Relaxed structures: Ta2Nb3N5

In Ta2Nb3N5, one Ta atom in 8 was replaced by Ti, Mo or Hf. All runs used one cell of 40 atoms, in which the atoms and the lattice relaxed.

Ti substituting for Ta in Ta2Nb3N5 (P-6m2), 1 in 8, relaxed in r2SCAN:
{"group": "P3m1", "cell": {"a": 5.888, "c": 14.354}, "sites": [["N", "1b", "1/3", "2/3", 0.1008], ["N", "1b", "1/3", "2/3", 0.2992], ["N", "1b", "1/3", "2/3", 0.5001], ["N", "1b", "1/3", "2/3", 0.7014], ["N", "1b", "1/3", "2/3", 0.8986], ["N", "3d", 0.333, 0.1665, 0.5004], ["N", "3d", 0.3331, 0.1666, 0.2992], ["N", "3d", 0.3331, 0.1666, 0.1005], ["N", "3d", 0.3331, 0.1666, 0.7011], ["N", "3d", 0.3332, 0.1666, 0.8989], ["Nb", "1a", 0, 0, 0.4005], ["Nb", "1a", 0, 0, 0.6021], ["Nb", "1a", 0, 0, 0.9979], ["Nb", "3d", 0.0001, 0.5, 0.4004], ["Nb", "3d", 0.5004, 0.0008, 0.9993], ["Nb", "3d", 0.5004, 0.0008, 0.6007], ["Ta", "1a", 0, 0, 0.1996], ["Ta", "3d", 0.0001, 0.5, 0.1997], ["Ta", "3d", 0.5007, 0.0014, 0.8], ["Ti", "1a", 0, 0, 0.8]]}

Ti substituting for Ta in Ta2Nb3N5 (P-6m2), 1 in 8, relaxed in PBE:
{"group": "P3m1", "cell": {"a": 5.909, "c": 14.398}, "sites": [["N", "1b", "1/3", "2/3", 0.1006], ["N", "1b", "1/3", "2/3", 0.2995], ["N", "1b", "1/3", "2/3", 0.5001], ["N", "1b", "1/3", "2/3", 0.7011], ["N", "1b", "1/3", "2/3", 0.8987], ["N", "3d", 0.333, 0.1665, 0.5004], ["N", "3d", 0.3331, 0.1665, 0.2995], ["N", "3d", 0.3331, 0.1666, 0.1002], ["N", "3d", 0.3331, 0.1666, 0.7008], ["N", "3d", 0.3331, 0.1666, 0.8991], ["Nb", "1a", 0, 0, 0.4007], ["Nb", "1a", 0, 0, 0.602], ["Nb", "1a", 0, 0, 0.9978], ["Nb", "3d", 0, 0.5, 0.4005], ["Nb", "3d", 0.5004, 0.0008, 0.9993], ["Nb", "3d", 0.5004, 0.0008, 0.6006], ["Ta", "1a", 0, 0, 0.1996], ["Ta", "3d", 0.0001, 0.5, 0.1998], ["Ta", "3d", 0.5007, 0.0014, 0.7999], ["Ti", "1a", 0, 0, 0.7999]]}

Mo substituting for Ta in Ta2Nb3N5 (P-6m2), 1 in 8, relaxed in r2SCAN:
{"group": "P3m1", "cell": {"a": 5.886, "c": 14.382}, "sites": [["Mo", "1a", 0, 0, 0.7999], ["N", "1b", "1/3", "2/3", 0.1007], ["N", "1b", "1/3", "2/3", 0.299], ["N", "1b", "1/3", "2/3", 0.5003], ["N", "1b", "1/3", "2/3", 0.702], ["N", "1b", "1/3", "2/3", 0.898], ["N", "3d", 0.3327, 0.1664, 0.5008], ["N", "3d", 0.3328, 0.1664, 0.1003], ["N", "3d", 0.3332, 0.1666, 0.299], ["N", "3d", 0.3348, 0.1674, 0.8976], ["N", "3d", 0.3349, 0.1674, 0.7025], ["Nb", "1a", 0, 0, 0.4002], ["Nb", "1a", 0, 0, 0.601], ["Nb", "1a", 0, 0, 0.999], ["Nb", "3d", 0.0007, 0.5003, 0.9998], ["Nb", "3d", 0.0007, 0.5004, 0.6001], ["Nb", "3d", 0.5, 0, 0.4002], ["Ta", "1a", 0, 0, 0.1998], ["Ta", "3d", 0.5, 0.0001, 0.1999], ["Ta", "3d", 0.5013, 0.0025, 0.7999]]}

Mo substituting for Ta in Ta2Nb3N5 (P-6m2), 1 in 8, relaxed in PBE:
{"group": "P3m1", "cell": {"a": 5.907, "c": 14.423}, "sites": [["Mo", "1a", 0, 0, 0.7999], ["N", "1b", "1/3", "2/3", 0.1005], ["N", "1b", "1/3", "2/3", 0.2993], ["N", "1b", "1/3", "2/3", 0.5003], ["N", "1b", "1/3", "2/3", 0.7017], ["N", "1b", "1/3", "2/3", 0.8982], ["N", "3d", 0.3327, 0.1663, 0.5008], ["N", "3d", 0.3328, 0.1664, 0.1], ["N", "3d", 0.3332, 0.1666, 0.2993], ["N", "3d", 0.3345, 0.1672, 0.8977], ["N", "3d", 0.3345, 0.1673, 0.7022], ["Nb", "1a", 0, 0, 0.4004], ["Nb", "1a", 0, 0, 0.6008], ["Nb", "1a", 0, 0, 0.999], ["Nb", "3d", 0.0007, 0.5003, 0.9997], ["Nb", "3d", 0.0007, 0.5004, 0.6001], ["Nb", "3d", 0.5, 0.0001, 0.4003], ["Ta", "1a", 0, 0, 0.1999], ["Ta", "3d", 0.5, 0.0001, 0.2], ["Ta", "3d", 0.5012, 0.0024, 0.7999]]}

Hf substituting for Ta in Ta2Nb3N5 (P-6m2), 1 in 8, relaxed in r2SCAN:
{"group": "P3m1", "cell": {"a": 5.906, "c": 14.404}, "sites": [["Hf", "1a", 0, 0, 0.8], ["N", "1b", "1/3", "2/3", 0.1014], ["N", "1b", "1/3", "2/3", 0.2992], ["N", "1b", "1/3", "2/3", 0.4994], ["N", "1b", "1/3", "2/3", 0.7008], ["N", "1b", "1/3", "2/3", 0.8991], ["N", "3d", 0.3333, 0.1666, 0.2992], ["N", "3d", 0.3338, 0.1669, 0.1015], ["N", "3d", 0.3339, 0.1669, 0.4994], ["N", "3d", 0.3366, 0.1683, 0.6986], ["N", "3d", 0.3366, 0.1683, 0.9014], ["Nb", "1a", 0, 0, 0.0006], ["Nb", "1a", 0, 0, 0.4], ["Nb", "1a", 0, 0, 0.5994], ["Nb", "3d", 0.0001, 0.5001, 0.4], ["Nb", "3d", 0.5006, 0.0011, 0.0002], ["Nb", "3d", 0.5006, 0.0011, 0.5997], ["Ta", "1a", 0, 0, 0.2001], ["Ta", "3d", 0.0001, 0.5001, 0.2001], ["Ta", "3d", 0.0003, 0.5001, 0.8]]}

Hf substituting for Ta in Ta2Nb3N5 (P-6m2), 1 in 8, relaxed in PBE:
{"group": "P3m1", "cell": {"a": 5.927, "c": 14.449}, "sites": [["Hf", "1a", 0, 0, 0.7999], ["N", "1b", "1/3", "2/3", 0.1012], ["N", "1b", "1/3", "2/3", 0.2994], ["N", "1b", "1/3", "2/3", 0.4994], ["N", "1b", "1/3", "2/3", 0.7005], ["N", "1b", "1/3", "2/3", 0.8993], ["N", "3d", 0.3333, 0.1666, 0.2995], ["N", "3d", 0.3339, 0.1669, 0.1012], ["N", "3d", 0.3339, 0.1669, 0.4994], ["N", "3d", 0.3369, 0.1685, 0.6982], ["N", "3d", 0.3369, 0.1685, 0.9016], ["Nb", "1a", 0, 0, 0.0005], ["Nb", "1a", 0, 0, 0.4001], ["Nb", "1a", 0, 0, 0.5993], ["Nb", "3d", 0.0001, 0.5001, 0.4001], ["Nb", "3d", 0.5006, 0.0011, 0.0003], ["Nb", "3d", 0.5006, 0.0011, 0.5996], ["Ta", "1a", 0, 0, 0.2002], ["Ta", "3d", 0.0001, 0.5001, 0.2002], ["Ta", "3d", 0.0001, 0.5001, 0.7999]]}
